Relaxed structures: IrCoSi4

Films of IrCoSi4 with (11-20) faces were cut to different thicknesses. Each has the bulk's composition, and bare surfaces. Indices refer to the conventional cell of the ordered crystal (R-3m). On the cubic axes of the simpler crystal in which Co and Ir aren't told apart, (11-20) is of the type {110}. The in-plane lattice was held at the bulk's, and all atoms relaxed.

The (11-20) surface of IrCoSi4 (R-3m), 3.9 Å film, relaxed in PBEsol (VASP):
12
Lattice="6.8364 0.0006 0 -2.1719 6.3099 0 0 0 14.9264" pbc="T T F"
Co 3.418 0 6.449
Si 3.296 2.355 6.517
Ir -1.086 3.155 6.511
Si 1.368 3.956 6.517
Si 5.483 0.784 6.688
Si -0.818 5.526 6.688
Si 0.268 2.371 8.238
Si 4.397 3.939 8.238
Ir 0 0 8.415
Si 2.454 0.801 8.409
Si 2.21 5.509 8.409
Co 2.332 3.155 8.477

The (11-20) surface of IrCoSi4 (R-3m), 5.8 Å film, relaxed in PBEsol (VASP):
18
Lattice="6.8364 0.0006 0 -2.1719 6.3099 0 0 0 16.8529" pbc="T T F"
Si 5.519 0.765 6.546
Ir -1.086 3.155 6.515
Si -0.854 5.546 6.546
Co 3.418 0 6.571
Si 3.414 2.323 6.575
Si 1.25 3.987 6.575
Ir 0 0 8.426
Si 2.375 0.82 8.426
Si 0.142 2.444 8.426
Co 2.332 3.155 8.426
Si 4.522 3.866 8.426
Si 2.289 5.49 8.426
Co 3.418 0 10.282
Si 5.519 0.765 10.307
Si 3.414 2.323 10.278
Ir -1.086 3.155 10.338
Si 1.25 3.987 10.278
Si -0.854 5.546 10.307

The (11-20) surface of IrCoSi4 (R-3m), 7.7 Å film, relaxed in PBEsol (VASP):
24
Lattice="6.8364 0.0006 0 -2.1719 6.3099 0 0 0 18.7793" pbc="T T F"
Si 3.372 2.34 6.55
Ir -1.086 3.155 6.456
Si 1.292 3.971 6.55
Co 3.418 0 6.577
Si 5.509 0.783 6.576
Si -0.844 5.528 6.576
Ir 0 0 8.426
Si 2.366 0.832 8.429
Si 0.161 2.448 8.362
Si 4.503 3.862 8.362
Si 2.299 5.479 8.429
Co 2.332 3.155 8.475
Co 3.418 0 10.304
Si 3.385 2.324 10.35
Si 1.28 3.987 10.35
Si 5.589 0.707 10.417
Ir -1.086 3.155 10.353
Si -0.925 5.603 10.417
Si 2.378 0.816 12.23
Si 0.242 2.373 12.204
Co 2.332 3.155 12.202
Si 4.423 3.938 12.204
Si 2.286 5.495 12.23
Ir 0 0 12.324
